Relaxed structures: MgZn3Sn2O8

In MgZn3Sn2O8, one O atom in 16 (next to 1 Mg, 2 Sn and 1 Zn) was replaced by N, F or S. All runs used one cell of 28 atoms, in which the atoms and the lattice relaxed.

N substituting for O (next to 1 Mg, 2 Sn and 1 Zn) in MgZn3Sn2O8 (C2/m), 1 in 16, spin-polarized, relaxed in r2SCAN:
28
Lattice="-1.8516 -3.1223 -4.9275 -1.8516 3.1223 -4.9275 8.7098 -3.1223 -4.9513" pbc="T T T"
Sn 0.658 -1.557 -12.309
Sn 5.922 -1.562 -12.337
O 5.12 -3.122 -11.192
O 2.346 -1.678 -11.158
Mg 1.712 -3.122 -9.845
Zn 5.239 -3.122 -9.172
Zn -0.068 0 -9.163
O 6.112 -4.796 -8.584
O 0.843 -1.686 -8.598
O 6.112 -1.449 -8.584
O -2.012 0 -8.565
O 3.303 -3.122 -8.548
O 3.32 0 -8.55
Sn 2.51 -1.565 -7.382
Sn 7.774 -1.561 -7.41
Zn 5.142 0 -7.438
O 1.7 -3.122 -6.257
N 1.595 0 -6.282
O 7.005 -3.122 -6.233
O -1.126 -1.68 -6.23
O 4.198 -1.445 -6.231
O -1.126 1.68 -6.23
Zn 5.081 -3.122 -5.635
Zn -0.25 0 -5.611
O 2.695 -1.436 -3.67
O -0.146 0 -3.6
Zn 1.711 0 -2.484
Mg 0.003 0 -0.005

N substituting for O (next to 1 Mg, 2 Sn and 1 Zn) in MgZn3Sn2O8 (C2/m), 1 in 16, spin-polarized, relaxed in PBEsol:
28
Lattice="-1.853 -3.1224 -4.9221 -1.853 3.1224 -4.9221 8.7019 -3.1224 -4.9403" pbc="T T T"
Sn 0.64 -1.566 -12.287
Sn 5.914 -1.562 -12.317
O 5.105 -3.122 -11.165
O 2.359 -1.672 -11.149
Mg 1.663 -3.122 -9.847
Zn 5.214 -3.122 -9.143
Zn -0.075 0 -9.149
O 6.093 -4.798 -8.569
O 0.815 -1.684 -8.588
O 6.093 -1.447 -8.569
O -2.016 0 -8.563
O 3.322 0 -8.55
O 3.28 -3.122 -8.542
Sn 2.493 -1.557 -7.365
Sn 7.767 -1.56 -7.394
Zn 5.131 0 -7.42
O 1.678 -3.122 -6.241
O 7.003 -3.122 -6.211
O -1.113 -1.677 -6.22
O 4.212 -1.45 -6.227
N 1.643 0 -6.236
O -1.113 1.677 -6.22
Zn 5.077 -3.122 -5.632
Zn -0.199 0 -5.631
Mg -1.848 -3.122 -4.925
O 2.668 -1.438 -3.666
O -0.144 0 -3.605
Zn 1.705 0 -2.483

F substituting for O (next to 1 Mg, 2 Sn and 1 Zn) in MgZn3Sn2O8 (C2/m), 1 in 16, relaxed in r2SCAN:
28
Lattice="-1.8477 -3.1451 -4.9699 -1.8477 3.1451 -4.9699 8.7162 -3.1451 -5.003" pbc="T T T"
Zn 3.327 -3.145 -12.444
O 5.152 -3.145 -11.312
O 2.322 -1.703 -11.262
Mg 1.621 -3.145 -9.952
Mg 6.855 0 -9.97
Zn 5.268 -3.145 -9.292
Zn -0.061 0 -9.261
O 6.118 -4.83 -8.668
O 3.32 -3.145 -8.72
O 6.118 -1.46 -8.668
O 0.85 -1.682 -8.643
O -2.002 0 -8.639
O 3.316 0 -8.625
Sn 2.569 -4.676 -7.539
Sn 2.569 -1.615 -7.539
Zn -0.108 -3.145 -7.444
O 1.738 -3.145 -6.344
O 7.019 -3.145 -6.311
O -1.102 -1.697 -6.274
O 4.169 -1.442 -6.292
O -1.102 1.697 -6.274
F 1.693 0 -6.147
Zn 5.088 -3.145 -5.71
Zn -0.467 0 -5.572
O 2.697 -1.463 -3.673
O -0.112 0 -3.628
Sn -0.925 -1.572 -2.49
Sn -0.925 1.572 -2.49

F substituting for O (next to 1 Mg, 2 Sn and 1 Zn) in MgZn3Sn2O8 (C2/m), 1 in 16, relaxed in PBEsol:
28
Lattice="-1.851 -3.1474 -4.9747 -1.851 3.1474 -4.9747 8.7105 -3.1474 -4.9999" pbc="T T T"
Zn 3.317 -3.147 -12.449
O 5.136 -3.147 -11.308
O 2.319 -1.705 -11.266
Mg 1.61 -3.147 -9.958
Mg 6.846 0 -9.971
Zn 5.268 -3.147 -9.289
Zn -0.061 0 -9.261
O 6.104 -4.835 -8.67
O 3.319 -3.147 -8.732
O 6.104 -1.46 -8.67
O -2.001 0 -8.654
O 0.838 -1.683 -8.649
O 3.318 0 -8.639
Sn 2.565 -4.679 -7.544
Sn 2.565 -1.615 -7.544
Zn -0.11 -3.147 -7.449
O 1.728 -3.147 -6.341
O 7.006 -3.147 -6.303
O -1.1 -1.701 -6.277
O 4.17 -1.443 -6.292
O -1.1 1.701 -6.277
F 1.683 0 -6.149
Zn 5.075 -3.147 -5.718
Zn -0.492 0 -5.573
O 2.689 -1.464 -3.674
O -0.106 0 -3.637
Sn -0.926 -1.573 -2.492
Sn -0.926 1.573 -2.492

S substituting for O (next to 1 Mg, 2 Sn and 1 Zn) in MgZn3Sn2O8 (C2/m), 1 in 16, relaxed in r2SCAN:
28
Lattice="-1.9168 -3.135 -4.985 -1.9168 3.135 -4.985 8.8445 -3.135 -4.9449" pbc="T T T"
O 5.163 -3.135 -11.282
O 2.372 -1.679 -11.289
Mg 1.783 -3.135 -9.911
Zn 5.288 -3.135 -9.237
Zn -0.049 0 -9.225
O 6.183 -4.818 -8.658
O 6.183 -1.452 -8.658
O -2.107 0 -8.67
O 3.37 -3.135 -8.629
O 0.898 -1.689 -8.628
O 3.366 0 -8.607
Sn 7.841 -4.697 -7.466
Zn -0.147 -3.135 -7.516
Sn 7.841 -1.573 -7.466
Zn 5.202 0 -7.502
Sn 2.576 -4.681 -7.449
Sn 2.576 -1.589 -7.449
O 1.775 -3.135 -6.3
O 7.071 -3.135 -6.271
O -1.259 -1.723 -6.348
O 4.289 -1.456 -6.304
O -1.259 1.723 -6.348
S 1.519 0 -5.968
Zn 5.154 -3.135 -5.668
Zn -0.706 0 -5.627
Mg 8.817 -3.135 -4.982
O 2.815 -1.446 -3.643
O -0.261 0 -3.649

S substituting for O (next to 1 Mg, 2 Sn and 1 Zn) in MgZn3Sn2O8 (C2/m), 1 in 16, relaxed in PBEsol:
28
Lattice="-1.9212 -3.1366 -4.9862 -1.9212 3.1366 -4.9862 8.8345 -3.1366 -4.9344" pbc="T T T"
O 5.14 -3.137 -11.267
O 2.364 -1.68 -11.282
Mg 1.782 -3.137 -9.908
Zn 5.284 -3.137 -9.225
Zn -0.055 0 -9.217
O 6.165 -4.821 -8.652
O 6.165 -1.452 -8.652
O -2.109 0 -8.679
O 3.365 -3.137 -8.623
O 0.879 -1.69 -8.629
O 3.36 0 -8.61
Sn 7.829 -4.7 -7.457
Zn -0.155 -3.137 -7.519
Sn 7.829 -1.573 -7.457
Zn 5.189 0 -7.498
Sn 2.562 -4.686 -7.44
Sn 2.562 -1.587 -7.44
O 1.75 -3.137 -6.288
O 7.057 -3.137 -6.255
O -1.257 -1.725 -6.35
O 4.285 -1.456 -6.296
O -1.257 1.725 -6.35
S 1.511 0 -5.946
Zn 5.14 -3.137 -5.668
Zn -0.715 0 -5.638
Mg 8.809 -3.137 -4.972
O -0.254 0 -3.659
O 2.8 -1.447 -3.642
